Relaxed structures: CuGaO2

The amount of Pd in CuGaO2 was varied, by putting it in place of one Cu atom in cells of 52, 28 and 16 atoms. In each cell the atoms and the lattice relaxed.

Pd substituting for Cu in CuGaO2 (R-3m), 7.69% Pd, spin-polarized, relaxed in r2SCAN:
{"group": "R-3", "cell": {"a": 10.685, "c": 17.247}, "sites": [["Cu", "18f", 0.0361, 0.5927, 0.6672], ["Cu", "18f", 0.0513, 0.1821, 0.3349], ["Ga", "3b", 0, 0, 0.5], ["Ga", "18f", 0.0253, 0.59, 0.1662], ["Ga", "18f", 0.0513, 0.18, 0.8299], ["O", "6c", 0, 0, 0.1166], ["O", "18f", 0.0276, 0.59, 0.7754], ["O", "18f", 0.0279, 0.5905, 0.5589], ["O", "18f", 0.0509, 0.1794, 0.4417], ["O", "18f", 0.0516, 0.1824, 0.2282], ["Pd", "3a", 0, 0, 0]]}

Pd substituting for Cu in CuGaO2 (R-3m), 7.69% Pd, spin-polarized, relaxed in PBEsol:
{"group": "R-3", "cell": {"a": 10.699, "c": 17.205}, "sites": [["Cu", "18f", 0.0379, 0.4446, 0.6672], ["Cu", "18f", 0.0512, 0.869, 0.3348], ["Ga", "3b", 0, 0, 0.5], ["Ga", "18f", 0.0252, 0.4353, 0.1662], ["Ga", "18f", 0.0513, 0.8712, 0.8299], ["O", "6c", 0, 0, 0.1158], ["O", "18f", 0.0277, 0.4375, 0.7751], ["O", "18f", 0.0282, 0.4376, 0.5593], ["O", "18f", 0.0509, 0.8714, 0.4414], ["O", "18f", 0.0516, 0.8695, 0.2285], ["Pd", "3a", 0, 0, 0]]}

Pd substituting for Cu in CuGaO2 (R-3m), 14.3% Pd, spin-polarized, relaxed in r2SCAN:
{"group": "R-3", "cell": {"a": 7.836, "c": 17.328}, "sites": [["Cu", "18f", 0.0571, 0.2533, 0.6658], ["Ga", "3b", 0, 0, 0.5], ["Ga", "18f", 0.0476, 0.2384, 0.1697], ["O", "6c", 0, 0, 0.1161], ["O", "18f", 0.0491, 0.239, 0.5585], ["O", "18f", 0.0494, 0.2434, 0.7728], ["Pd", "3a", 0, 0, 0]]}

Pd substituting for Cu in CuGaO2 (R-3m), 14.3% Pd, spin-polarized, relaxed in PBEsol:
{"group": "R-3", "cell": {"a": 7.845, "c": 17.281}, "sites": [["Cu", "18f", 0.0589, 0.8031, 0.6658], ["Ga", "3b", 0, 0, 0.5], ["Ga", "18f", 0.0475, 0.8091, 0.1698], ["O", "6c", 0, 0, 0.1153], ["O", "18f", 0.0493, 0.806, 0.7725], ["O", "18f", 0.0496, 0.8103, 0.5588], ["Pd", "3a", 0, 0, 0]]}

Pd substituting for Cu in CuGaO2 (R-3m), 25% Pd, spin-polarized, relaxed in r2SCAN:
{"group": "R-3m", "cell": {"a": 5.908, "c": 17.485}, "sites": [["Cu", "9e", 0, 0.5, 0], ["Ga", "3b", 0, 0, 0.5], ["Ga", "9d", 0, 0.5, 0.5], ["O", "6c", 0, 0, 0.1144], ["O", "18h", 0.0028, 0.5014, 0.1069], ["Pd", "3a", 0, 0, 0]]}

Pd substituting for Cu in CuGaO2 (R-3m), 25% Pd, spin-polarized, relaxed in PBEsol:
{"group": "R-3m", "cell": {"a": 5.91, "c": 17.439}, "sites": [["Cu", "9e", 0, 0.5, 0], ["Ga", "3b", 0, 0, 0.5], ["Ga", "9d", 0, 0.5, 0.5], ["O", "6c", 0, 0, 0.1134], ["O", "18h", 0.0022, 0.5011, 0.1067], ["Pd", "3a", 0, 0, 0]]}
